Relaxed structures: CdHg3Se4

In CdHg3Se4, one Se atom in 16 was replaced by As or I. All runs used one cell of 32 atoms, in which the atoms and the lattice relaxed.

CdHg3Se4 (I-42m), relaxed in B3LYP:
{"group": "I-42m", "cell": {"a": 6.286, "c": 12.568}, "sites": [["Cd", "2b", 0, 0, 0.5], ["Hg", "2a", 0, 0, 0], ["Hg", "4d", 0, 0.5, 0.25], ["Se", "8i", 0.2483, 0.2483, 0.3758]]}

As substituting for Se in CdHg3Se4 (I-42m), 1 in 16, spin-polarized, relaxed in r2SCAN:
32
Lattice="6.1699 -6.1699 -0.0005 6.1645 6.1645 0 -6.1678 0.0033 12.3383" pbc="T T T"
Cd 3.103 -3.103 0.012
Hg 6.123 -6.123 0.061
Se 4.637 -1.55 1.529
Se 7.715 1.528 1.529
Se 1.583 1.553 1.532
Se 4.611 4.581 1.532
Hg 6.183 -3.105 3.084
Hg 2.992 -0.143 3.134
Hg 9.27 -0.018 3.084
Hg 6.308 3.172 3.134
Se 4.606 -4.606 4.647
Se 7.71 -1.545 4.641
Se 4.658 1.507 4.553
As 1.459 -1.459 4.7
Hg 2.971 -2.971 6.095
Hg 3.135 3.03 6.098
Cd 6.155 0.009 6.16
Cd -0.055 0.055 6.236
Se 1.571 -4.659 7.693
Se -1.561 -1.554 7.714
Se 4.659 -1.571 7.693
Se 1.554 1.561 7.714
Hg 0.025 -3.111 9.214
Hg 3.111 -0.025 9.214
Hg -3.109 -0.039 9.286
Hg 0.039 3.109 9.286
Se 1.545 -1.545 10.771
Se -1.549 1.549 10.783
Se 4.618 1.547 10.785
Se 1.535 4.63 10.873
Cd 3.078 -3.078 12.299
Hg -0.005 0.005 12.318

As substituting for Se in CdHg3Se4 (I-42m), 1 in 16, spin-polarized, relaxed in PBEsol:
32
Lattice="6.1245 -6.1245 0.0018 6.1234 6.1234 0 -6.1222 -0.0012 12.2009" pbc="T T T"
Cd 3.079 -3.079 0.018
Hg 6.092 -6.092 0.051
Se 4.603 -1.533 1.516
Se 1.567 1.543 1.516
Se 7.656 1.521 1.516
Se 4.58 4.557 1.516
Hg 6.131 -3.079 3.052
Hg 2.978 -0.118 3.097
Hg 9.202 -0.008 3.052
Hg 6.241 3.145 3.097
Se 4.62 1.504 4.51
Se 4.578 -4.578 4.599
As 1.464 -1.464 4.64
Se 7.654 -1.531 4.588
Hg 2.968 -2.968 6.037
Hg 3.105 3.018 6.043
Cd 6.111 0.012 6.092
Cd -0.036 0.036 6.154
Se 1.556 -4.624 7.61
Se 4.624 -1.556 7.61
Se -1.548 -1.542 7.628
Se 1.542 1.548 7.628
Hg 0.016 -3.09 9.116
Hg 3.09 -0.016 9.116
Hg -3.08 -0.032 9.18
Hg 0.032 3.08 9.18
Se 1.537 -1.537 10.648
Se -1.534 1.534 10.67
Se 4.589 1.534 10.671
Se 1.532 4.592 10.744
Cd 3.055 -3.055 12.169
Hg 0.005 -0.005 12.182

I substituting for Se in CdHg3Se4 (I-42m), 1 in 16, relaxed in r2SCAN:
32
Lattice="6.2701 -6.2701 0.0069 6.2219 6.2219 0 -6.2393 0.0174 12.3928" pbc="T T T"
Cd 3.131 -3.131 0.014
Se 4.719 -1.599 1.515
Se 7.821 1.503 1.515
Se 1.522 1.6 1.504
Se 4.621 4.7 1.504
Hg 3.351 0.241 2.809
Hg 5.981 2.871 2.809
Hg 6.27 -3.118 3.117
Hg 9.339 -0.048 3.117
Se 4.724 -4.724 4.658
I 1.593 -1.593 4.667
Se 7.804 -1.582 4.679
Se 4.67 1.552 4.712
Cd 6.259 -0.037 6.168
Hg 3.067 3.155 6.23
Cd -0.095 0.095 6.318
Hg 3.414 -3.414 6.538
Se 1.53 -4.741 7.795
Se -1.563 -1.553 7.772
Se 4.741 -1.53 7.795
Se 1.553 1.563 7.772
Hg -0.013 -3.118 9.313
Hg -3.125 -0.001 9.334
Hg 3.118 0.013 9.313
Hg 0.001 3.125 9.334
Se 1.587 -1.587 10.831
Se -1.582 1.582 10.875
Se 4.664 1.558 10.887
Se 1.571 4.651 10.889
Hg 0.024 -0.024 12.309
Hg 6.258 -0.037 12.333
Cd 3.116 -3.116 12.37

I substituting for Se in CdHg3Se4 (I-42m), 1 in 16, relaxed in PBEsol:
32
Lattice="6.2082 -6.2082 -0.0013 6.1847 6.1847 0 -6.1979 0.0132 12.2624" pbc="T T T"
Cd 3.096 -3.096 0.001
Se 4.672 -1.574 1.488
Se 7.759 1.513 1.488
Se 1.524 1.585 1.479
Se 4.6 4.66 1.479
Hg 3.305 0.218 2.82
Hg 5.967 2.88 2.82
Hg 6.217 -3.088 3.065
Hg 9.273 -0.033 3.065
Se 4.673 -4.673 4.583
I 1.567 -1.567 4.615
Se 7.739 -1.554 4.608
Se 4.635 1.55 4.669
Cd 6.217 -0.032 6.108
Hg 3.044 3.14 6.161
Cd -0.111 0.111 6.263
Hg 3.353 -3.353 6.424
Se 1.502 -4.683 7.698
Se -1.56 -1.546 7.685
Se 4.683 -1.502 7.698
Se 1.546 1.56 7.685
Hg -0.017 -3.089 9.225
Hg -3.109 0.002 9.229
Hg 3.089 0.017 9.225
Hg -0.002 3.109 9.229
Se 1.56 -1.56 10.721
Se -1.567 1.567 10.743
Se 4.625 1.56 10.767
Se 1.553 4.632 10.76
Cd 3.089 -3.089 12.224
Hg 0.011 -0.011 12.197
Hg 6.201 -0.016 12.212

I substituting for Se in CdHg3Se4 (I-42m), 1 in 16, relaxed in HSE06:
32
Lattice="6.2167 -6.2167 0.0034 6.2416 6.2416 0 -6.226 -0.0156 12.472" pbc="T T T"
Se 4.706 -1.581 1.518
Se 7.822 1.535 1.518
Se 1.525 1.609 1.519
Se 4.632 4.717 1.519
Hg 3.34 0.241 2.827
Hg 6.001 2.901 2.827
Hg 6.235 -3.079 3.169
Hg 9.321 0.007 3.169
Se 4.664 -4.664 4.683
I 1.561 -1.561 4.67
Se 7.78 -1.539 4.689
Se 4.673 1.569 4.69
Cd 6.242 0 6.211
Hg 3.1 3.142 6.26
Cd -0.111 0.111 6.392
Hg 3.341 -3.341 6.572
Se 1.506 -4.721 7.839
Se -1.583 -1.559 7.821
Se 4.721 -1.506 7.839
Se 1.559 1.583 7.821
Hg -0.027 -3.106 9.376
Hg -3.115 -0.019 9.419
Hg 3.106 0.027 9.376
Hg 0.019 3.115 9.419
Se 1.565 -1.565 10.874
Se -1.569 1.569 10.93
Se 4.666 1.575 10.91
Se 1.58 4.661 10.939
Cd 3.083 -3.083 12.448
Hg 0.021 -0.021 12.407
Hg 6.23 0.011 12.437
Cd 3.125 3.116 12.469
